Relaxed structures: ScAlN2

Biaxial strain was applied to ScAlN2 in the (001) plane. Positive strain is tensile. Indices refer to the conventional cell of the ordered crystal (P-4m2). The atoms and the rest of the lattice relaxed, so that the only stress is the imposed one.

ScAlN2 (P-4m2), -0.8% biaxial strain in the (001) plane, relaxed in PBEsol (Quantum ESPRESSO):
{"group": "P-4m2", "cell": {"a": 3.225, "c": 4.689}, "sites": [["Al", "1c", 0.5, 0.5, 0.5], ["N", "2g", 0, 0.5, 0.2748], ["Sc", "1a", 0, 0, 0]]}

ScAlN2 (P-4m2), -0.8% biaxial strain in the (001) plane, relaxed in PBE (VASP):
{"group": "P-4m2", "cell": {"a": 3.252, "c": 4.728}, "sites": [["Al", "1c", 0.5, 0.5, 0.5], ["N", "2g", 0, 0.5, 0.276], ["Sc", "1a", 0, 0, 0]]}

ScAlN2 (P-4m2), -0.8% biaxial strain in the (001) plane, relaxed in r2SCAN+rVV10 (VASP):
{"group": "P-4m2", "cell": {"a": 3.231, "c": 4.699}, "sites": [["Al", "1c", 0.5, 0.5, 0.5], ["N", "2g", 0, 0.5, 0.2777], ["Sc", "1a", 0, 0, 0]]}

ScAlN2 (P-4m2), -1.6% biaxial strain in the (001) plane, relaxed in PBEsol (Quantum ESPRESSO):
{"group": "P-4m2", "cell": {"a": 3.199, "c": 4.733}, "sites": [["Al", "1c", 0.5, 0.5, 0.5], ["N", "2g", 0, 0.5, 0.2746], ["Sc", "1a", 0, 0, 0]]}

ScAlN2 (P-4m2), -1.6% biaxial strain in the (001) plane, relaxed in PBE (VASP):
{"group": "P-4m2", "cell": {"a": 3.226, "c": 4.77}, "sites": [["Al", "1c", 0.5, 0.5, 0.5], ["N", "2g", 0, 0.5, 0.2758], ["Sc", "1a", 0, 0, 0]]}

ScAlN2 (P-4m2), -1.6% biaxial strain in the (001) plane, relaxed in r2SCAN+rVV10 (VASP):
{"group": "P-4m2", "cell": {"a": 3.205, "c": 4.742}, "sites": [["Al", "1c", 0.5, 0.5, 0.5], ["N", "2g", 0, 0.5, 0.2774], ["Sc", "1a", 0, 0, 0]]}

ScAlN2 (P-4m2), -2.4% biaxial strain in the (001) plane, relaxed in PBEsol (Quantum ESPRESSO):
{"group": "P-4m2", "cell": {"a": 3.173, "c": 4.774}, "sites": [["Al", "1c", 0.5, 0.5, 0.5], ["N", "2g", 0, 0.5, 0.2744], ["Sc", "1a", 0, 0, 0]]}

ScAlN2 (P-4m2), -2.4% biaxial strain in the (001) plane, relaxed in PBE (VASP):
{"group": "P-4m2", "cell": {"a": 3.2, "c": 4.811}, "sites": [["Al", "1c", 0.5, 0.5, 0.5], ["N", "2g", 0, 0.5, 0.2756], ["Sc", "1a", 0, 0, 0]]}

ScAlN2 (P-4m2), -2.4% biaxial strain in the (001) plane, relaxed in r2SCAN+rVV10 (VASP):
{"group": "P-4m2", "cell": {"a": 3.179, "c": 4.783}, "sites": [["Al", "1c", 0.5, 0.5, 0.5], ["N", "2g", 0, 0.5, 0.2772], ["Sc", "1a", 0, 0, 0]]}

ScAlN2 (P-4m2), -2.4% biaxial strain in the (001) plane, other dimensions held, relaxed in PBEsol (Quantum ESPRESSO):
{"group": "P-4m2", "cell": {"a": 3.173, "c": 4.644}, "sites": [["Al", "1c", 0.5, 0.5, 0.5], ["N", "2g", 0, 0.5, 0.2754], ["Sc", "1a", 0, 0, 0]]}

ScAlN2 (P-4m2), -2.4% biaxial strain in the (001) plane, other dimensions held, relaxed in PBE (VASP):
{"group": "P-4m2", "cell": {"a": 3.2, "c": 4.683}, "sites": [["Al", "1c", 0.5, 0.5, 0.5], ["N", "2g", 0, 0.5, 0.2766], ["Sc", "1a", 0, 0, 0]]}

ScAlN2 (P-4m2), -2.4% biaxial strain in the (001) plane, other dimensions held, relaxed in r2SCAN+rVV10 (VASP):
{"group": "P-4m2", "cell": {"a": 3.179, "c": 4.654}, "sites": [["Al", "1c", 0.5, 0.5, 0.5], ["N", "2g", 0, 0.5, 0.2783], ["Sc", "1a", 0, 0, 0]]}
